Relaxed structures: YPd9In2

One point defect at a time was put into YPd9In2: Pd vacancy (site 2 of 4); Y-on-In antisite; Pd-on-In antisite. The perfect cell has 24 atoms. Its lattice was held, and the atoms relaxed.

A neutral Pd vacancy (site 2 of 4) in YPd9In2 (P4/mmm), 24-atom cell, relaxed in r2SCAN:
{"group": "Fmmm", "cell": {"a": 8.084, "b": 8.084, "c": 24.092}, "sites": [["In", "16m", 0, 0.2451, 0.4208], ["Pd", "4a", 0, 0, 0], ["Pd", "8d", 0.25, 0, 0.25], ["Pd", "8e", 0.25, 0.25, 0], ["Pd", "8i", 0, 0, 0.1627], ["Pd", "8i", 0, 0, 0.3371], ["Pd", "16j", 0.25, 0.25, 0.1624], ["Pd", "16n", 0.2472, 0, 0.4184], ["Y", "8c", 0, 0.25, 0.25]]}

A neutral Pd vacancy (site 2 of 4) in YPd9In2 (P4/mmm), 24-atom cell, relaxed in PBEsol:
{"group": "Fmmm", "cell": {"a": 8.022, "b": 8.022, "c": 23.88}, "sites": [["In", "16m", 0, 0.2443, 0.4208], ["Pd", "4a", 0, 0, 0], ["Pd", "8d", 0.25, 0, 0.25], ["Pd", "8e", 0.25, 0.25, 0], ["Pd", "8i", 0, 0, 0.163], ["Pd", "8i", 0, 0, 0.337], ["Pd", "16j", 0.25, 0.25, 0.1626], ["Pd", "16n", 0.2486, 0, 0.4184], ["Y", "8c", 0, 0.25, 0.25]]}

A neutral Y-on-In antisite in YPd9In2 (P4/mmm), 24-atom cell, relaxed in r2SCAN:
{"group": "I4mm", "cell": {"a": 5.716, "c": 24.092}, "sites": [["In", "2a", 0, 0, 0.1657], ["In", "2a", 0, 0, 0.3305], ["In", "2a", 0, 0, 0.6697], ["Pd", "4b", 0, 0.5, 0.0002], ["Pd", "4b", 0, 0.5, 0.1673], ["Pd", "4b", 0, 0.5, 0.3327], ["Pd", "8c", 0.2462, 0.2462, 0.2484], ["Pd", "8c", 0.2467, 0.2467, 0.4151], ["Pd", "8c", 0.2486, 0.2486, 0.5865], ["Y", "2a", 0, 0, 0.001], ["Y", "2a", 0, 0, 0.5016], ["Y", "2a", 0, 0, 0.8312]]}

A neutral Y-on-In antisite in YPd9In2 (P4/mmm), 24-atom cell, relaxed in PBEsol:
{"group": "I4mm", "cell": {"a": 5.672, "c": 23.88}, "sites": [["In", "2a", 0, 0, 0.1657], ["In", "2a", 0, 0, 0.3309], ["In", "2a", 0, 0, 0.6695], ["Pd", "4b", 0, 0.5, 0.0004], ["Pd", "4b", 0, 0.5, 0.1673], ["Pd", "4b", 0, 0.5, 0.3325], ["Pd", "8c", 0.2466, 0.2466, 0.2484], ["Pd", "8c", 0.2471, 0.2471, 0.4152], ["Pd", "8c", 0.2486, 0.2486, 0.5863], ["Y", "2a", 0, 0, 0.0009], ["Y", "2a", 0, 0, 0.5013], ["Y", "2a", 0, 0, 0.8315]]}

A neutral Pd-on-In antisite in YPd9In2 (P4/mmm), 24-atom cell, relaxed in r2SCAN:
{"group": "I4mm", "cell": {"a": 5.716, "c": 24.092}, "sites": [["In", "2a", 0, 0, 0.1694], ["In", "2a", 0, 0, 0.3312], ["In", "2a", 0, 0, 0.6699], ["Pd", "2a", 0, 0, 0.8311], ["Pd", "4b", 0, 0.5, 0.1679], ["Pd", "4b", 0, 0.5, 0.3322], ["Pd", "4b", 0, 0.5, 0.4996], ["Pd", "8c", 0.2485, 0.2485, 0.9126], ["Pd", "8c", 0.2492, 0.2492, 0.5867], ["Pd", "8c", 0.2494, 0.2494, 0.7506], ["Y", "2a", 0, 0, 0.0001], ["Y", "2a", 0, 0, 0.4991]]}

A neutral Pd-on-In antisite in YPd9In2 (P4/mmm), 24-atom cell, relaxed in PBEsol:
{"group": "I4mm", "cell": {"a": 5.672, "c": 23.88}, "sites": [["In", "2a", 0, 0, 0.1693], ["In", "2a", 0, 0, 0.3313], ["In", "2a", 0, 0, 0.6695], ["Pd", "2a", 0, 0, 0.8315], ["Pd", "4b", 0, 0.5, 0.1681], ["Pd", "4b", 0, 0.5, 0.3322], ["Pd", "4b", 0, 0.5, 0.4996], ["Pd", "8c", 0.248, 0.248, 0.9125], ["Pd", "8c", 0.2487, 0.2487, 0.7509], ["Pd", "8c", 0.2493, 0.2493, 0.5865], ["Y", "2a", 0, 0, 0.0001], ["Y", "2a", 0, 0, 0.4991]]}
